Relaxed structures: Rb3NaRu2O8

One point defect at a time was put into Rb3NaRu2O8: Na interstitial; Rb interstitial; H interstitial. The perfect cell has 28 atoms. Its lattice was held, and the atoms relaxed.

Rb3NaRu2O8 (P-3m1), spin-polarized, relaxed in r2SCAN+rVV10:
{"group": "P-3m1", "cell": {"a": 5.977, "c": 7.854}, "sites": [["Na", "1b", 0, 0, 0.5], ["O", "2d", "1/3", "2/3", 0.0075], ["O", "6i", 0.1757, 0.3514, 0.6947], ["Rb", "1a", 0, 0, 0], ["Rb", "2d", "1/3", "2/3", 0.3513], ["Ru", "2d", "1/3", "2/3", 0.7855]]}

A neutral Na interstitial in Rb3NaRu2O8 (P-3m1), 28-atom cell, spin-polarized, relaxed in r2SCAN:
29
Lattice="6.0532 0 0 -3.0266 5.2422 0 0 0 15.8245" pbc="T T T"
Ru 2.781 1.493 1.696
O 4.252 0.64 2.19
O 1.366 0.626 2.366
O 2.76 3.01 2.645
Rb -0.322 3.205 2.686
Na 2.483 4.915 3.913
Rb 2.019 1.417 5.104
O -0.028 3.928 5.388
O 5.133 1.36 5.534
O 3.351 3.928 5.975
Ru -1.271 2.909 6.364
Na 1.314 4.77 6.889
O 3.544 1.689 7.731
O -0.542 3.241 8.026
Rb 0.951 0.669 8.237
Ru 3.925 2.245 9.45
O 3.515 3.881 10.001
O 2.521 1.377 10.286
O 5.226 1.41 10.319
Rb 0.678 3.926 10.543
Na 0.514 0.205 11.795
Rb 3.355 1.753 13.018
O -1.069 4.231 13.1
O 1.707 4.247 13.337
O 0.253 1.759 13.556
Ru 0.254 3.469 14.026
O 0.011 3.764 15.733
O 2.689 1.849 15.815
Rb 3.107 4.969 15.758

A neutral Na interstitial in Rb3NaRu2O8 (P-3m1), 28-atom cell, spin-polarized, relaxed in PBEsol:
29
Lattice="6.0426 0 0 -3.0213 5.2331 0 0 0 15.781" pbc="T T T"
Ru 2.776 1.484 1.681
O 4.264 0.642 2.148
O 1.369 0.608 2.364
O 2.75 2.982 2.663
Rb -0.331 3.204 2.678
Na 2.498 4.913 3.88
Rb 2.017 1.415 5.084
O -0.062 3.931 5.377
O 5.128 1.356 5.512
O 3.322 3.901 5.955
Ru -1.287 2.895 6.355
Na 1.308 4.757 6.865
O 3.544 1.694 7.693
O -0.569 3.224 8.021
Rb 0.975 0.679 8.24
Ru 3.937 2.255 9.412
O 3.489 3.885 9.959
O -0.792 1.442 10.289
O 2.549 1.362 10.258
Rb 0.681 3.932 10.522
Na 0.516 0.206 11.768
Rb 3.356 1.754 12.983
O -1.052 4.209 13.042
O 1.712 4.218 13.302
O 0.234 1.736 13.56
Ru 0.254 3.454 14.001
O -0.011 3.79 15.698
Rb 3.107 4.948 15.711
O 2.659 1.875 15.765

A neutral Na interstitial in Rb3NaRu2O8 (P-3m1), 28-atom cell, spin-polarized, relaxed in r2SCAN+rVV10:
29
Lattice="5.9775 0 0 -2.9887 5.1767 0 0 0 15.7079" pbc="T T T"
Ru 2.745 1.448 1.655
O 4.224 0.608 2.14
O 1.339 0.588 2.348
O 2.731 2.96 2.611
Rb -0.319 3.133 2.666
Na 2.412 4.825 3.894
Rb 1.994 1.387 5.047
O 0.014 3.881 5.328
O 5.067 1.333 5.478
O 3.314 3.908 5.918
Ru -1.243 2.882 6.307
Na 1.299 4.698 6.881
O 3.491 1.677 7.665
O -0.515 3.222 7.97
Rb 0.921 0.678 8.155
Ru 3.861 2.232 9.386
O 3.459 3.868 9.931
O 2.448 1.377 10.218
O 5.149 1.393 10.265
Rb 0.659 3.89 10.491
Na 0.521 0.218 11.714
Rb 3.326 1.729 12.917
O -1.055 4.182 13.018
O 1.709 4.202 13.234
O 0.251 1.719 13.482
Ru 0.268 3.426 13.949
Rb 3.079 4.887 15.645
O 2.63 1.825 15.662
O 0.02 3.746 15.651

A neutral Rb interstitial in Rb3NaRu2O8 (P-3m1), 28-atom cell, spin-polarized, relaxed in r2SCAN:
{"group": "C2/m", "cell": {"a": 10.484, "b": 6.053, "c": 15.825, "beta": 90.0}, "sites": [["Na", "2a", 0, 0, 0], ["Na", "2c", 0, 0, 0.5], ["O", "4i", 0.1012, 0.5, 0.2652], ["O", "4i", 0.1708, 0, 0.615], ["O", "4i", 0.2176, 0, 0.0773], ["O", "4i", 0.2253, 0.5, 0.7394], ["O", "8j", 0.0682, 0.2595, 0.8721], ["O", "8j", 0.0998, 0.265, 0.4216], ["Rb", "2b", 0, 0.5, 0], ["Rb", "4i", 0.0175, 0, 0.2645], ["Rb", "4i", 0.1604, 0.5, 0.5786], ["Rb", "4i", 0.2218, 0.5, 0.1196], ["Ru", "4i", 0.1594, 0.5, 0.8401], ["Ru", "4i", 0.1622, 0.5, 0.3683]]}

A neutral Rb interstitial in Rb3NaRu2O8 (P-3m1), 28-atom cell, spin-polarized, relaxed in PBEsol:
{"group": "C2/m", "cell": {"a": 10.466, "b": 6.043, "c": 15.781, "beta": 90.0}, "sites": [["Na", "2a", 0, 0, 0], ["Na", "2c", 0, 0, 0.5], ["O", "4i", 0.102, 0.5, 0.2635], ["O", "4i", 0.169, 0, 0.6165], ["O", "4i", 0.219, 0, 0.0775], ["O", "4i", 0.2237, 0.5, 0.7387], ["O", "8j", 0.068, 0.2588, 0.8725], ["O", "8j", 0.1013, 0.2645, 0.421], ["Rb", "2b", 0, 0.5, 0], ["Rb", "4i", 0.0198, 0, 0.2645], ["Rb", "4i", 0.16, 0.5, 0.5779], ["Rb", "4i", 0.223, 0.5, 0.1194], ["Ru", "4i", 0.1585, 0.5, 0.8397], ["Ru", "4i", 0.1635, 0.5, 0.3671]]}

A neutral Rb interstitial in Rb3NaRu2O8 (P-3m1), 28-atom cell, spin-polarized, relaxed in r2SCAN+rVV10:
{"group": "C2/m", "cell": {"a": 10.353, "b": 5.977, "c": 15.708, "beta": 90.0}, "sites": [["Na", "2a", 0, 0, 0], ["Na", "2c", 0, 0, 0.5], ["O", "4i", 0.0978, 0.5, 0.7364], ["O", "4i", 0.1696, 0, 0.3849], ["O", "4i", 0.2182, 0, 0.923], ["O", "4i", 0.2246, 0.5, 0.2623], ["O", "8j", 0.0662, 0.257, 0.1281], ["O", "8j", 0.0993, 0.2628, 0.5789], ["Rb", "2b", 0, 0.5, 0], ["Rb", "4i", 0.0172, 0, 0.7353], ["Rb", "4i", 0.1603, 0.5, 0.4228], ["Rb", "4i", 0.2218, 0.5, 0.8813], ["Ru", "4i", 0.158, 0.5, 0.161], ["Ru", "4i", 0.1617, 0.5, 0.6331]]}
